Trigonal Cd5MgS5Te from first principles

This crystal was derived from Cd5ZnS5Te (P3m1; itself made from CdS by substitution) by replacing Zn by Mg.

Method
PBEsol: plane-wave DFT (VASP), gave the structure
HSE06: hybrid DFT (VASP), relaxed for itself
MACE-MPA-0: machine-learned potential, relaxed for itself

Computing times, on virtual CPUs of a shared Intel Xeon server
Method | k-points | One run
PBEsol (VASP) | 7×7×1 | 2 min on 1 CPU
M08-HX (VASP) | 4×4×1 | 7.4 min on 4 CPUs
HSE06 (VASP) | 4×4×1 | 1.8 min on 16 CPUs
MACE-MPA-0 | n/a | 1.2 s on 1 CPU
One run is the wall time to compute the 12-atom cell from scratch, at fixed geometry with those k-points, plus any analysis of its bands, orbitals and charges, which differs between methods. Semilocal runs correct the energies, forces and stresses of HSE06 (VASP) for a coarse k-mesh, and a single run's time leaves them out.

Spin-orbit coupling is left out of the properties listed below, though the crystal holds Te. The formation energy's elemental references include the S8 molecule. The HSE06 k-mesh is coarse, which can put its gap about 0.1 eV off.

Structure
The crystal is trigonal, P3m1 (No. 156), with a = 4.184 Å, c = 20.460 Å. Its sites are S 1b (1/3, 2/3, 0.2823), 1a (0, 0, 0.1311), 1a (0, 0, 0.4447), 1b (1/3, 2/3, 0.9684), 1a (0, 0, 0.8058); Mg 1b (1/3, 2/3, 0.1626); Cd 1a (0, 0, 0.0073), 1b (1/3, 2/3, 0.4829), 1a (0, 0, 0.3204), 1b (1/3, 2/3, 0.8445), 1a (0, 0, 0.6834); Te 1b (1/3, 2/3, 0.6206). Mg has 4 S at 2.45 to 2.50 Å.

Properties
Property | PBEsol | HSE06 | MACE-MPA-0
Band gap (eV) | 0.00 | 0.80 | n/a
Formation energy (eV/atom) | −0.684 | −0.822 | −0.721
Volume per atom (Å³) | 25.85 | 26.53 | 27.32
Bulk modulus (GPa) | 56 | n/a | 46
Harmonic-mean electron mass (m_e) | n/a | 0.173 | n/a
Harmonic-mean hole mass (m_e) | n/a | 0.35 | n/a

It has no band gap in PBEsol. M08-HX typically makes a semiconductor's gap 2.1 eV too wide. The hybrid M08-HX in the program VASP disagrees on the band gap, giving 2.90 eV. LMBJ in the program VASP has no result, as it failed a test of convergence.

Stability
At 0 K, PBEsol finds no imaginary vibration at the zone centre.